ZrCoAs (P4/nmm)

This crystal was derived from ZrIrAs (F-43m) by rearranging the As and Zr atoms into a pattern of space group P4/nmm, then replacing Ir by Co.

We optimised the atoms and lattice with plane-wave r2SCAN in our DFT code, keeping the symmetry. We then ran RPA@r2SCAN (VASP) on the result. For comparison we relaxed it with the hybrid HSE06 (our DFT code) and PBEsol (VASP).

Computing times, on virtual CPUs of a shared AMD EPYC server
Method | k-points | One run
r2SCAN (our DFT code) | 9×9×7 | 42 s on 1 CPU
r2SCAN (VASP) | 9×9×7 | not given
PBEsol (VASP) | 9×9×7 | not given
r2SCAN (our DFT code, second run) | 9×9×7 | 34 s on 1 CPU
OFR2 (VASP) | 9×9×7 | not given
HISS (our DFT code) | 7×7×6 | 48 s on 4 CPUs
HSE06 (our DFT code) | 7×7×6 | 54 s on 4 CPUs
RPA@r2SCAN (VASP) | n/a | not given
PBEsol+DMFT (w2dynamics) | 8×8×6 | not given
One run is the wall time to compute the 6-atom cell from scratch, at fixed geometry with those k-points, plus any analysis of its bands, orbitals and charges, which differs between methods. The RPA's time for a cell covers about twenty starts of its program, on the primitive cell and several k-meshes, which count as one run. DMFT's k-points and times are for primitive cells, which can have fewer atoms, and one run covers its bands and all the iterations of its loop.

The properties listed below are for a state with no moment on Co. The RPA's numerical error is about 5 meV per atom in a crystal with a clear gap and 15 in one without, or at times three times that, so it doesn't resolve smaller differences. Its formation energies count from magnetic elements whose own energies can be 0.1 to 0.2 eV per atom off. HSE06 tends to make a metal's bands too wide and its moments too large, so a GGA is often nearer to measurement. The density of states is a broadened average over interpolated bands, and can be 20% or more from the value at the Fermi level itself.

The crystal is tetragonal, P4/nmm (No. 129, origin choice 1), with a = 4.370 Å, c = 5.559 Å. Its sites are As 2b (0, 0, 1/2); Zr 2a (0, 0, 0); Co 2c (1/2, 0, 0.270).

Property | Method and value
Formation energy (eV/atom) | r2SCAN gives −0.198, HSE06 gives −0.060, PBEsol gives −0.283, RPA@r2SCAN gives −0.218
Volume per atom (Å³) | r2SCAN gives 17.69, HSE06 gives 17.38, PBEsol gives 17.29
Density of states at E_F (states/eV per atom) | r2SCAN gives 0.72, HSE06 gives 0.31, PBEsol gives 0.86

It has no band gap in r2SCAN. It has none in HISS or HSE06 either. Dynamical mean-field theory (PBEsol+DMFT in w2dynamics; U = 7.3 eV and J = 0.88 eV on Co d; a static U of 2 eV on As p) describes the paramagnet at 600 K. Such results depend on U and J, and some true Mott insulators stay metals. The paramagnet is a Fermi liquid. It has a mass enhancement of 1.3 and no large unscreened d moment.

At 0 K, PBEsol in our DFT code finds it unstable, with imaginary vibration at the zone centre (down to 63i cm⁻¹).